Relaxed structures: Ti3Nb3Co7

One point defect at a time was put into Ti3Nb3Co7: Co-on-Ti antisite (site 2 of 3); Co vacancy (site 3 of 3). The perfect cell has 52 atoms. Its lattice was held, and the atoms relaxed.

Ti3Nb3Co7 (R3m), spin-polarized, relaxed in r2SCAN (doubtful):
{"group": "R3m", "cell": {"a": 4.834, "c": 25.975}, "sites": [["Co", "3a", 0, 0, 0.0003], ["Co", "9b", 0.0047, 0.5023, 0.4075], ["Co", "9b", 0.1685, 0.337, 0.9258], ["Nb", "3a", 0, 0, 0.1667], ["Nb", "3a", 0, 0, 0.4506], ["Nb", "3a", 0, 0, 0.5495], ["Ti", "3a", 0, 0, 0.3461], ["Ti", "3a", 0, 0, 0.6531], ["Ti", "3a", 0, 0, 0.8336]]}

Ti3Nb3Co7 (R3m), spin-polarized, relaxed in PBEsol:
{"group": "R3m", "cell": {"a": 4.791, "c": 25.282}, "sites": [["Co", "3a", 0, 0, 0.9996], ["Co", "9b", 0.0004, 0.5002, 0.5915], ["Co", "9b", 0.1675, 0.3351, 0.7417], ["Nb", "3a", 0, 0, 0.4486], ["Nb", "3a", 0, 0, 0.5515], ["Nb", "3a", 0, 0, 0.8343], ["Ti", "3a", 0, 0, 0.1651], ["Ti", "3a", 0, 0, 0.3437], ["Ti", "3a", 0, 0, 0.6574]]}

A neutral Co-on-Ti antisite (site 2 of 3) in Ti3Nb3Co7 (R3m), 52-atom cell, spin-polarized, relaxed in r2SCAN (doubtful):
{"group": "R3m", "cell": {"a": 9.669, "c": 25.975}, "sites": [["Co", "3a", 0, 0, 0.5], ["Co", "3a", 0, 0, 0.8489], ["Co", "9b", 0.0827, 0.1653, 0.7596], ["Co", "9b", 0.0843, 0.1686, 0.574], ["Co", "9b", 0.1645, 0.0822, 0.2412], ["Co", "9b", 0.1668, 0.3335, 0.8335], ["Co", "9b", 0.1687, 0.0844, 0.4256], ["Co", "18c", 0.0017, 0.2509, 0.0922], ["Co", "18c", 0.0847, 0.4159, 0.5743], ["Nb", "3a", 0, 0, 0.0511], ["Nb", "3a", 0, 0, 0.6673], ["Nb", "3a", 0, 0, 0.9491], ["Nb", "9b", 0.001, 0.5005, 0.0494], ["Nb", "9b", 0.0011, 0.5006, 0.6664], ["Nb", "9b", 0.1667, 0.3334, 0.2833], ["Ti", "3a", 0, 0, 0.1543], ["Ti", "3a", 0, 0, 0.3336], ["Ti", "9b", 0.1671, 0.3342, 0.6669], ["Ti", "9b", 0.1696, 0.3392, 0.1784], ["Ti", "9b", 0.179, 0.358, 0.4872]]}

A neutral Co-on-Ti antisite (site 2 of 3) in Ti3Nb3Co7 (R3m), 52-atom cell, spin-polarized, relaxed in PBEsol:
{"group": "R3m", "cell": {"a": 9.582, "c": 25.282}, "sites": [["Co", "3a", 0, 0, 0.1553], ["Co", "3a", 0, 0, 0.5011], ["Co", "9b", 0.0076, 0.5038, 0.4989], ["Co", "9b", 0.0822, 0.1644, 0.5764], ["Co", "9b", 0.0827, 0.1654, 0.757], ["Co", "9b", 0.1649, 0.0824, 0.2402], ["Co", "9b", 0.1669, 0.0834, 0.4258], ["Co", "18c", 0.001, 0.2507, 0.9087], ["Co", "18c", 0.0837, 0.4154, 0.7577], ["Nb", "3a", 0, 0, 0.054], ["Nb", "3a", 0, 0, 0.3341], ["Nb", "3a", 0, 0, 0.9477], ["Nb", "9b", 0.0007, 0.5004, 0.0522], ["Nb", "9b", 0.1672, 0.3344, 0.2817], ["Nb", "9b", 0.1678, 0.3357, 0.6677], ["Ti", "3a", 0, 0, 0.6654], ["Ti", "3a", 0, 0, 0.8425], ["Ti", "9b", 0.0001, 0.5, 0.6654], ["Ti", "9b", 0.0128, 0.5064, 0.1588], ["Ti", "9b", 0.0347, 0.5173, 0.8428]]}

A neutral Co vacancy (site 3 of 3) in Ti3Nb3Co7 (R3m), 52-atom cell, spin-polarized, relaxed in r2SCAN (doubtful):
51
Lattice="9.6689 0 0 4.8345 8.3735 0 -4.8345 -2.7912 8.6584" pbc="T T T"
Co 9.665 0.003 0
Co 7.256 4.197 0.011
Co 9.663 8.365 0.011
Co 12.031 4.218 0.055
Ti 9.632 2.727 0.308
Ti 4.801 2.81 0.344
Ti 7.276 6.964 0.317
Ti 12.123 7.042 0.308
Co 1.229 0.714 1.913
Co 3.62 0.708 1.919
Co 6.066 0.694 1.929
Co 2.414 2.802 1.927
Co 7.267 2.773 1.929
Co 3.615 4.882 1.927
Co 6.031 4.884 1.919
Co 8.513 4.897 1.93
Co 9.684 6.926 1.93
Co 4.83 6.952 1.913
Co 8.453 0.702 1.956
Nb 4.871 2.77 3.047
Nb 9.715 2.857 3.027
Nb 12.052 6.905 3.027
Nb 7.232 6.989 3.049
Nb -0.016 0.009 4.321
Nb 4.834 -0.004 4.318
Ti 2.427 1.404 4.325
Ti 7.266 1.387 4.33
Nb 2.438 4.175 4.307
Nb 7.255 4.189 4.318
Ti 4.832 5.57 4.325
Ti 9.645 5.596 4.357
Nb -2.42 -1.409 5.596
Nb 2.402 -1.387 5.618
Nb 0.01 2.8 5.596
Nb 4.848 2.784 5.639
Co -0.011 -1.376 6.732
Co 4.831 -1.382 6.724
Co 1.186 0.697 6.732
Co 3.635 0.694 6.724
Co 6.029 0.689 6.737
Co 2.424 2.808 6.727
Co 7.252 2.807 6.737
Co 1.222 4.877 6.737
Co 3.615 4.87 6.727
Co 6.051 4.878 6.724
Co 8.447 4.881 6.724
Co -1.208 0.698 6.767
Ti -2.425 -1.4 8.305
Ti 2.365 -1.365 8.305
Ti 0 2.8 8.305
Ti 4.878 2.766 8.393

A neutral Co vacancy (site 3 of 3) in Ti3Nb3Co7 (R3m), 52-atom cell, spin-polarized, relaxed in PBEsol:
51
Lattice="9.5815 0 0 4.7908 8.2978 0 -4.7908 -2.7659 8.4274" pbc="T T T"
Co -0.002 0.001 0.005
Co 7.198 4.139 0.011
Co 9.597 8.292 0.011
Co 11.921 4.181 0.094
Ti 9.546 2.692 0.196
Ti 4.81 2.755 0.223
Ti 7.216 6.898 0.215
Ti 12.023 6.983 0.196
Co 1.196 0.691 1.885
Co 3.598 0.698 1.901
Co 5.989 0.691 1.901
Co 8.386 0.69 1.931
Co 2.389 2.78 1.908
Co 7.187 2.765 1.901
Co 3.578 4.838 1.908
Co 5.985 4.833 1.901
Co 8.385 4.842 1.924
Co 4.79 6.917 1.885
Co 9.581 6.913 1.924
Nb 4.806 2.757 2.915
Nb 9.602 2.805 2.875
Nb 7.17 6.924 2.915
Nb 11.954 6.877 2.875
Nb -0.013 0.008 4.192
Nb 4.794 0.004 4.195
Nb 2.419 4.136 4.163
Nb 7.185 4.144 4.195
Ti 2.399 1.386 4.257
Ti 7.191 1.38 4.257
Ti 4.79 5.528 4.257
Ti 9.567 5.54 4.255
Nb -2.4 -1.387 5.485
Nb 2.385 -1.377 5.509
Nb 0.001 2.772 5.485
Nb 4.794 2.764 5.55
Co -0.015 -1.388 6.526
Co 4.796 -1.396 6.51
Co 1.194 0.706 6.526
Co 3.576 0.692 6.517
Co 5.991 0.695 6.542
Co 2.394 2.756 6.52
Co 7.185 2.762 6.542
Co 1.195 4.842 6.522
Co 3.601 4.847 6.52
Co 8.398 4.842 6.51
Co 5.98 4.855 6.517
Co -1.228 0.709 6.6
Ti -2.396 -1.391 8.147
Ti 2.378 -1.373 8.144
Ti 0.006 2.771 8.147
Ti 4.849 2.733 8.266
